Trigonal Ba2RhNi from first principles

The starting structure is a calculated one from the Open Quantum Materials Database.

Our DFT code relaxed the cell in r2SCAN, with our DFT code's soft PAW datasets, plane waves to 500 eV, Gaussian smearing of 0.1 eV. A copy was also relaxed with PBEsol (our DFT code), the machine-learned potential PET-OMat-S and r2SCAN+rVV10 (our DFT code).

Computing times, on virtual CPUs of a shared AMD EPYC server
Method | k-points | One run
r2SCAN (our DFT code) | 10×10×10 | 2.2 min on 4 CPUs
r2SCAN (VASP) | 10×10×10 | not given
PBEsol (our DFT code) | 10×10×10 | 2.1 min on 2 CPUs
r2SCAN+rVV10 (our DFT code) | 10×10×10 | 94 s on 2 CPUs
HSE06 (our DFT code) | 10×10×10 | 2.6 min on 16 CPUs
HISS (our DFT code) | 10×10×10 | 3.7 min on 16 CPUs
PET-OMat-S | n/a | under 1 s on 1 CPU
PBEsol+DMFT (w2dynamics) | 10×10×10 | not given
One run is the wall time to compute the 4-atom cell from scratch, at fixed geometry with those k-points, plus any analysis of its bands, orbitals and charges, which differs between methods. DMFT's k-points and times are for primitive cells, which can have fewer atoms, and one run covers its bands and all the iterations of its loop.

The Fermi velocity is from interpolated bands, which at times puts it 10 to 20% too low. The density of states is a broadened average over interpolated bands, and can be 20% or more from the value at the Fermi level itself. The spins were started parallel, and another order may lie lower.

Property | r2SCAN | PBEsol | PET-OMat-S | r2SCAN+rVV10
Formation energy (eV/atom) | −0.177 | −0.143 | −0.135 | −0.145
Spin moment per atom (μB) | 0.16 | 0.12 | n/a | 0.16
Volume per atom (Å³) | 34.09 | 32.57 | 35.09 | 32.99
Density of states at E_F (states/eV per atom) | 0.43 | 0.61 | n/a | 0.45
Highest phonon at Γ (cm⁻¹) | n/a | 231 | 189 | n/a
Mean Fermi velocity (10⁵ m/s) | 3.2 | 2.6 | n/a | 3.0

It has no band gap in r2SCAN. It has none in HSE06 or HISS either. Dynamical mean-field theory (PBEsol+DMFT in w2dynamics; U = 8.5 eV and J = 0.93 eV on Ni d; U = 4.5 eV and J = 0.67 eV on Rh d) describes the paramagnet at 600 K. Such results depend on U and J. The paramagnet is a Fermi liquid. It has a mass enhancement of 1.2 and no large unscreened d moment.

At 0 K, PBEsol finds no imaginary vibration at the zone centre, though PET-OMat-S finds almost no stiffness against one strain.

The crystal is trigonal (R3m). Its primitive cell in JSON:
{"lattice_angstrom": [[2.1447, 3.7148, 0.0], [-2.1447, 3.7148, 0.0], [0.0, -2.4765, 8.5582]], "species": ["Ni", "Rh", "Ba", "Ba"], "fractional": [[0.5865, 0.5865, 0.7595], [0.253, 0.253, 0.759], [0.9992, 0.9992, 0.9977], [0.8403, 0.8403, 0.5208]]}